Crystal record: La4CrIn (F-43m)

The starting structure is that of MgLa4Ru (F-43m), with Ru replaced by Cr, and Mg replaced by In.

VASP relaxed the atoms and the lattice in PBE, with PBE PAW potentials (Cr_pv, In_d, La), a 520 eV cutoff, Gaussian smearing of 0.1 eV and 3×3×3 k-points along the computed cell's own vectors. The spins are collinear and spin–orbit coupling is left out, so no moment has an orbital part. An atom's moment is the part within a sphere round it, so the atoms' moments needn't add up to the cell's. In a test, such moments on V to Ni lay typically 0.2 to 0.4 μB from measured ordered moments. In a test, a search of spin orders like the one below ended with antiparallel spins for three in four known antiferromagnets, and with parallel ones for seven in eight ferromagnets.

Computing times, on virtual CPUs of a shared Intel Xeon server
Method | k-points | Work | Runs | Total CPU time
PBE (VASP) | 3×3×3 | 1 cell of 24 atoms, relaxed | 4 | 5.5 h
A total includes any relaxation, mostly from another method's geometry, and further runs for band edges, spin states, other properties or references, whose cells and meshes can differ.

The PBE formation energy is against the pure elements, each relaxed by the same method, and has no fitted corrections. In a test on known compounds, such values lay typically 0.05 eV per atom from measured enthalpies, and over 0.18 in one case of ten. It doesn't show whether the crystal is stable against other compounds.

The crystal is cubic, F-43m (No. 216), with a = 14.421 Å. These and the sites are of the conventional cell, and the computed one has 24 atoms.

Element | Site | Position | Spin moment in PBE (μB)
Cr | 16e | 0.1416, 0.1416, 0.3584 | 2.99
In | 16e | 0.0803, 0.0803, 0.9197 | 0.00
La | 24g | 0.0559, 1/4, 3/4 | −0.14
La | 16e | 0.1455, 0.1455, 0.1455 | −0.11
La | 24f | 0, 0, 0.3067 | −0.11

Net spin moment of the 24-atom cell: PBE gives 8.55 μB
Formation energy: PBE gives −0.020 eV/atom
Volume: PBE gives 31.24 Å³ per atom

In PBE the state given has parallel spins, and no gap or one of under 0.1 eV. Its spins started with sizes of 3 μB on Cr. The crystal was first relaxed from a start with parallel spins, and two other patterns of signs were then tried at that geometry. The first state is the one given. The nearest other had antiparallel spins that don't cancel, with a net moment of 4.17 μB for this cell, and lay 56 meV per atom of Cr above it. An order that wasn't tried may lie lower. The relaxation kept the symmetry of the atoms and their starting spins. Any distortions of under 0.02 Å were then averaged out.